Relaxed structures: LaFe

One point defect at a time was put into LaFe: Fe vacancy (site 1 of 2); Fe vacancy (site 2 of 2); La vacancy. The perfect cell has 32 atoms. Its lattice was held, and the atoms relaxed.

LaFe (P63/mmc), spin-polarized, relaxed in PBEsol:
{"group": "P6_3/mmc", "cell": {"a": 3.941, "c": 14.147}, "sites": [["Fe", "2b", 0, 0, 0.25], ["Fe", "2d", "1/3", "2/3", 0.75], ["La", "4f", "1/3", "2/3", 0.1161]]}

A neutral Fe vacancy (site 1 of 2) in LaFe (P63/mmc), 32-atom cell, spin-polarized, relaxed in PBEsol:
{"group": "P-6m2", "cell": {"a": 7.881, "c": 14.147}, "sites": [["Fe", "1b", 0, 0, 0.5], ["Fe", "1d", "1/3", "2/3", 0.5], ["Fe", "1e", "2/3", "1/3", 0], ["Fe", "3j", 0.0007, 0.5003, 0], ["Fe", "3j", 0.159, 0.3179, 0], ["Fe", "3k", 0.0001, 0.5001, 0.5], ["Fe", "3k", 0.334, 0.167, 0.5], ["La", "2h", "1/3", "2/3", 0.132], ["La", "2i", "2/3", "1/3", 0.3655], ["La", "6n", 0.1662, 0.3324, 0.3659], ["La", "6n", 0.3316, 0.1658, 0.132]]}

A neutral Fe vacancy (site 2 of 2) in LaFe (P63/mmc), 32-atom cell, spin-polarized, relaxed in PBEsol:
{"group": "P-6m2", "cell": {"a": 7.881, "c": 14.147}, "sites": [["Fe", "1c", "1/3", "2/3", 0], ["Fe", "1d", "1/3", "2/3", 0.5], ["Fe", "1f", "2/3", "1/3", 0.5], ["Fe", "3j", 0.3172, 0.1586, 0], ["Fe", "3j", 0.5004, 0.0007, 0], ["Fe", "3k", 0.1667, 0.3333, 0.5], ["Fe", "3k", 0.3338, 0.1669, 0.5], ["La", "2g", 0, 0, 0.3666], ["La", "2i", "2/3", "1/3", 0.1319], ["La", "6n", 0.0008, 0.5004, 0.3655], ["La", "6n", 0.1651, 0.3302, 0.1316]]}

A neutral La vacancy in LaFe (P63/mmc), 32-atom cell, spin-polarized, relaxed in PBEsol:
{"group": "P3m1", "cell": {"a": 7.881, "c": 14.147}, "sites": [["Fe", "1a", 0, 0, 0.2568], ["Fe", "1b", "1/3", "2/3", 0.253], ["Fe", "1b", "1/3", "2/3", 0.7483], ["Fe", "1c", "2/3", "1/3", 0.7477], ["Fe", "3d", 0.0013, 0.5006, 0.2557], ["Fe", "3d", 0.1658, 0.3317, 0.7443], ["Fe", "3d", 0.3297, 0.1648, 0.7441], ["Fe", "3d", 0.3321, 0.166, 0.2535], ["La", "1a", 0, 0, 0.8781], ["La", "1c", "2/3", "1/3", 0.1192], ["La", "1c", "2/3", "1/3", 0.3844], ["La", "3d", 0.0007, 0.5004, 0.6141], ["La", "3d", 0.1658, 0.3316, 0.3891], ["La", "3d", 0.1667, 0.3333, 0.1197], ["La", "3d", 0.5005, 0.001, 0.8783]]}
